Relaxed structures: Mg2LaSi2

One point defect at a time was put into Mg2LaSi2: Mg vacancy; La-on-Mg antisite. The perfect cell has 25 atoms. Its lattice was held, and the atoms relaxed.

A neutral Mg vacancy in Mg2LaSi2 (I4/mmm), 25-atom cell, relaxed in r2SCAN:
{"group": "I-4", "cell": {"a": 9.7, "c": 11.488}, "sites": [["La", "2a", 0, 0, 0], ["La", "8g", 0.0978, 0.6976, 0.4991], ["Mg", "2d", 0, 0.5, 0.75], ["Mg", "8g", 0.0965, 0.212, 0.2511], ["Mg", "8g", 0.0977, 0.1974, 0.7528], ["Si", "4e", 0, 0, 0.3946], ["Si", "8g", 0.0996, 0.7001, 0.0997], ["Si", "8g", 0.1047, 0.7011, 0.8915]]}

A neutral Mg vacancy in Mg2LaSi2 (I4/mmm), 25-atom cell, relaxed in PBEsol:
{"group": "I-4", "cell": {"a": 9.583, "c": 11.468}, "sites": [["La", "2a", 0, 0, 0], ["La", "8g", 0.0984, 0.6989, 0.5001], ["Mg", "2d", 0, 0.5, 0.75], ["Mg", "8g", 0.0961, 0.2132, 0.2511], ["Mg", "8g", 0.098, 0.1971, 0.753], ["Si", "4e", 0, 0, 0.3956], ["Si", "8g", 0.098, 0.6973, 0.0993], ["Si", "8g", 0.1046, 0.7016, 0.8929]]}

A neutral La-on-Mg antisite in Mg2LaSi2 (I4/mmm), 25-atom cell, relaxed in r2SCAN:
{"group": "I-4", "cell": {"a": 9.7, "c": 11.488}, "sites": [["La", "2a", 0, 0, 0], ["La", "2c", 0, 0.5, 0.25], ["La", "8g", 0.0983, 0.6987, 0.5007], ["Mg", "2d", 0, 0.5, 0.75], ["Mg", "8g", 0.1028, 0.1906, 0.252], ["Mg", "8g", 0.103, 0.1982, 0.7482], ["Si", "4e", 0, 0, 0.3965], ["Si", "8g", 0.0995, 0.7005, 0.891], ["Si", "8g", 0.1043, 0.7105, 0.0978]]}

A neutral La-on-Mg antisite in Mg2LaSi2 (I4/mmm), 25-atom cell, relaxed in PBEsol:
{"group": "I-4", "cell": {"a": 9.583, "c": 11.468}, "sites": [["La", "2a", 0, 0, 0], ["La", "2c", 0, 0.5, 0.25], ["La", "8g", 0.0981, 0.6981, 0.5], ["Mg", "2d", 0, 0.5, 0.75], ["Mg", "8g", 0.1028, 0.1909, 0.252], ["Mg", "8g", 0.1028, 0.199, 0.7476], ["Si", "4e", 0, 0, 0.3975], ["Si", "8g", 0.0987, 0.701, 0.893], ["Si", "8g", 0.1041, 0.7104, 0.098]]}
